Crystal record: Li6Mn2CoO6 (C2/c)

The starting structure is that of Na2MnO2 (C2/c), with the Mn on one of its sites replaced by Co, and Na replaced by Li.

VASP relaxed the atoms and the lattice in PBE+U, with PBE PAW potentials (Li_sv, O, Mn_pv, Co), a 520 eV cutoff, Gaussian smearing of 0.05 eV, U = 3.9 eV on Mn d, U = 3.32 eV on Co d and 3×3×5 k-points along the computed cell's own vectors. r2SCAN was run once at that geometry, with no U, from the same starting spins. The spins are collinear and spin–orbit coupling is left out, so no moment has an orbital part. An atom's moment is the part within a sphere round it, so the atoms' moments needn't add up to the cell's. In a test, such moments on V to Ni lay typically 0.2 to 0.4 μB from measured ordered moments. In a test, a search of spin orders like the one below ended with antiparallel spins for three in four known antiferromagnets, and with parallel ones for seven in eight ferromagnets.

Computing times, on virtual CPUs of a shared Intel Xeon server
Method | k-points | Work | Runs | Total CPU time
PBE+U (VASP) | 3×3×5 | 1 cell of 30 atoms, relaxed | 6 | 2.9 h
r2SCAN (VASP) | 3×3×5 | 1 cell of 30 atoms, fixed geometry | 1 | 57 min
A total includes any relaxation, mostly from another method's geometry, and further runs for band edges, spin states, other properties or references, whose cells and meshes can differ.

The PBE+U formation energy is against the pure elements, each relaxed by the same method but with no U on Mn or Co. It includes the fitted corrections of Wang et al. (2021) that the Materials Project uses: −0.687 eV for each O, −1.668 eV for each Mn and −1.638 eV for each Co. In a test on known compounds, such values lay typically 0.05 eV per atom from measured enthalpies, and over 0.18 in one case of ten. It doesn't show whether the crystal is stable against other compounds.

Property | Method and value
Net spin moment of the 30-atom cell | PBE+U gives 0.00 μB, r2SCAN gives 0.00 μB
Formation energy | PBE+U gives −1.905 eV/atom
Volume | PBE+U gives 10.19 Å³ per atom

In PBE+U the state given has antiparallel spins that cancel, and a gap at the computed k-points. Its spins started with sizes of 5 μB on Mn and 4 μB on Co. The crystal was first relaxed from a start with parallel spins, and two other patterns of signs were then tried at that geometry. The lower lay 64 meV per atom of Co or Mn below the first state, so it was relaxed in its turn and is the one given. The first had parallel spins, with a net moment of 26.00 μB for this cell. An order that wasn't tried may lie lower. The relaxation kept the symmetry of the atoms and their starting spins. Any distortions of under 0.02 Å were then averaged out.

The crystal is monoclinic (C2/c). Its 30-atom cell in JSON:
{"lattice_angstrom": [[5.8738, -5.2528, 0.3229], [5.8738, 5.2528, 0.3229], [-2.4808, 0.0, 4.8183]], "species": ["Li", "Li", "Li", "Li", "Li", "Li", "Li", "Li", "Li", "Li", "Li", "Li", "O", "O", "O", "O", "O", "O", "O", "O", "O", "O", "O", "O", "Mn", "Mn", "Mn", "Mn", "Co", "Co"], "fractional": [[0.0458, 0.9542, 0.75], [0.9542, 0.0458, 0.25], [0.2026, 0.7974, 0.25], [0.7974, 0.2026, 0.75], [0.9836, 0.4004, 0.2742], [0.5996, 0.0164, 0.2258], [0.0164, 0.5996, 0.7258], [0.4004, 0.9836, 0.7742], [0.4881, 0.3359, 0.7999], [0.5119, 0.6641, 0.2001], [0.3359, 0.4881, 0.2999], [0.6641, 0.5119, 0.7001], [0.8845, 0.3813, 0.5711], [0.6187, 0.1155, 0.9289], [0.1155, 0.6187, 0.4289], [0.3813, 0.8845, 0.0711], [0.809, 0.9565, 0.4649], [0.0435, 0.191, 0.0351], [0.9565, 0.809, 0.9649], [0.191, 0.0435, 0.5351], [0.4985, 0.299, 0.4347], [0.701, 0.5015, 0.0653], [0.299, 0.4985, 0.9347], [0.5015, 0.701, 0.5653], [0.1284, 0.2857, 0.7777], [0.7143, 0.8716, 0.7223], [0.8716, 0.7143, 0.2223], [0.2857, 0.1284, 0.2777], [0.3245, 0.6755, 0.75], [0.6755, 0.3245, 0.25]]}

Spin moments in μB, in the same order of atoms:
PBE+U: 0.00 0.00 0.00 0.00 0.00 0.00 0.00 0.00 0.00 0.00 0.00 0.00 0.09 0.09 −0.09 −0.09 0.00 0.00 0.00 0.00 0.03 0.03 −0.03 −0.03 4.48 4.48 −4.48 −4.48 −2.62 2.62
r2SCAN: 0.00 0.00 0.00 0.00 0.00 0.00 0.00 0.00 0.00 0.00 0.00 0.00 0.13 0.13 −0.13 −0.13 0.00 0.00 0.00 0.00 0.02 0.02 −0.02 −0.02 4.33 4.33 −4.33 −4.33 −2.56 2.56